Relaxed structures: Ti

Films of Ti with (10-10) faces were cut to different thicknesses. Each has the bulk's composition, and bare surfaces. The in-plane lattice was held at the bulk's, and all atoms relaxed.

The (10-10) surface of Ti (P63/mmc), 5.0 Å film, relaxed in PBEsol (GPAW):
4
Lattice="2.8996 0 0 0 4.5854 0 0 0 16.351" pbc="T T F"
Ti 1.45 3.439 6.629
Ti 0 1.146 7.415
Ti 0 3.439 8.936
Ti 1.45 1.146 9.722

The (10-10) surface of Ti (P63/mmc), 10.1 Å film, relaxed in PBEsol (GPAW):
8
Lattice="2.8996 0 0 0 4.5854 0 0 0 21.3776" pbc="T T F"
Ti 1.45 3.439 6.575
Ti 0 1.146 7.388
Ti 0 3.439 8.991
Ti 1.45 1.146 9.872
Ti 1.45 3.439 11.506
Ti 0 1.146 12.387
Ti 0 3.439 13.989
Ti 1.45 1.146 14.803

The (10-10) surface of Ti (P63/mmc), 15.1 Å film, relaxed in PBEsol (GPAW):
12
Lattice="2.8996 0 0 0 4.5854 0 0 0 26.4041" pbc="T T F"
Ti 1.45 3.439 6.573
Ti 0 1.146 7.384
Ti 0 3.439 8.981
Ti 1.45 1.146 9.856
Ti 1.45 3.439 11.508
Ti 0 1.146 12.366
Ti 0 3.439 14.039
Ti 1.45 1.146 14.896
Ti 1.45 3.439 16.548
Ti 0 1.146 17.424
Ti 0 3.439 19.02
Ti 1.45 1.146 19.831

The (10-10) surface of Ti (P63/mmc), 20.1 Å film, relaxed in PBEsol (GPAW):
16
Lattice="2.8996 0 0 0 4.5854 0 0 0 31.4307" pbc="T T F"
Ti 1.45 3.439 6.57
Ti 0 1.146 7.375
Ti 0 3.439 8.98
Ti 1.45 1.146 9.848
Ti 1.45 3.439 11.506
Ti 0 1.146 12.358
Ti 0 3.439 14.029
Ti 1.45 1.146 14.883
Ti 1.45 3.439 16.548
Ti 0 1.146 17.402
Ti 0 3.439 19.073
Ti 1.45 1.146 19.925
Ti 1.45 3.439 21.583
Ti 0 1.146 22.45
Ti 0 3.439 24.055
Ti 1.45 1.146 24.861
